InGaB2N4 (R3m)

InGaB2N4 was derived from InGaAl2N4 (R3m; itself made from AlN by substitution) by replacing Al by B.

We optimised the atoms and lattice with plane-wave PBE in VASP, keeping the symmetry. For comparison we relaxed it with the machine-learned potential PET-OMAD-S.

Computing times, on virtual CPUs of a shared server
Method | k-points | One run
PBE (VASP) | 10×10×10 | 3.6 min on 1 CPU
PET-OMAD-S | n/a | under 1 s on 1 CPU
One run is the wall time to compute the 8-atom cell from scratch, at fixed geometry with those k-points, plus any analysis of its bands, orbitals and charges, which differs between methods.

A machine-learned potential finds that this structure, once disturbed, distorts and gains at least 235 meV per atom.

Property | Method and value
Band gap (eV) | PBE gives 0.64
Formation energy (eV/atom) | PBE gives −0.093, PET-OMAD-S gives −0.266
Volume per atom (Å³) | PBE gives 9.69, PET-OMAD-S gives 9.43
Bulk modulus (GPa) | PET-OMAD-S gives 214
Harmonic-mean electron mass (m_e) | PBE gives 0.279
Harmonic-mean hole mass (m_e) | PBE gives 0.51

In PBE the gap is direct; the valence edge is mainly N p; the conduction edge is mainly N p and N s.

At 0 K, PET-OMAD-S finds no imaginary vibration in a supercell of 32 atoms.

data_InGaB2N4
_symmetry_space_group_name_H-M 'R3m'
_symmetry_Int_Tables_number 160
_cell_length_a 2.986
_cell_length_b 2.986
_cell_length_c 30.121
_cell_angle_alpha 90
_cell_angle_beta 90
_cell_angle_gamma 120
loop_
_atom_site_label
_atom_site_fract_x
_atom_site_fract_y
_atom_site_fract_z
N1 0 0 0.3291
N2 0 0 0.5528
N3 0 0 0.7971
N4 0 0 0.0628
B1 0 0 0.0126
B2 0 0 0.7478
Ga1 0 0 0.4906
In1 0 0 0.2572

In has 4 N at 2.07 to 2.17 Å; Ga has 4 N at 1.87 to 1.90 Å; B has 4 N at 1.49 to 1.81 Å.